Relaxed structures: FeCoPtNi

Hydrostatic pressure was applied to FeCoPtNi. The atoms and the lattice relaxed at each pressure.

FeCoPtNi (Pmmm), at 1.5 GPa, spin-polarized, relaxed in PBE (VASP):
{"group": "Pmmm", "cell": {"a": 3.628, "b": 3.645, "c": 3.733}, "sites": [["Co", "1f", 0.5, 0.5, 0], ["Fe", "1a", 0, 0, 0], ["Ni", "1d", 0.5, 0, 0.5], ["Pt", "1g", 0, 0.5, 0.5]]}

FeCoPtNi (Pmmm), at 3 GPa, spin-polarized, relaxed in PBE (VASP):
{"group": "Pmmm", "cell": {"a": 3.62, "b": 3.637, "c": 3.725}, "sites": [["Co", "1f", 0.5, 0.5, 0], ["Fe", "1a", 0, 0, 0], ["Ni", "1d", 0.5, 0, 0.5], ["Pt", "1g", 0, 0.5, 0.5]]}

FeCoPtNi (Pmmm), at 4.5 GPa, spin-polarized, relaxed in PBE (VASP):
{"group": "Pmmm", "cell": {"a": 3.612, "b": 3.629, "c": 3.716}, "sites": [["Co", "1f", 0.5, 0.5, 0], ["Fe", "1a", 0, 0, 0], ["Ni", "1d", 0.5, 0, 0.5], ["Pt", "1g", 0, 0.5, 0.5]]}

FeCoPtNi (Pmmm), at 6 GPa, spin-polarized, relaxed in PBE (VASP):
{"group": "Pmmm", "cell": {"a": 3.604, "b": 3.621, "c": 3.708}, "sites": [["Co", "1f", 0.5, 0.5, 0], ["Fe", "1a", 0, 0, 0], ["Ni", "1d", 0.5, 0, 0.5], ["Pt", "1g", 0, 0.5, 0.5]]}
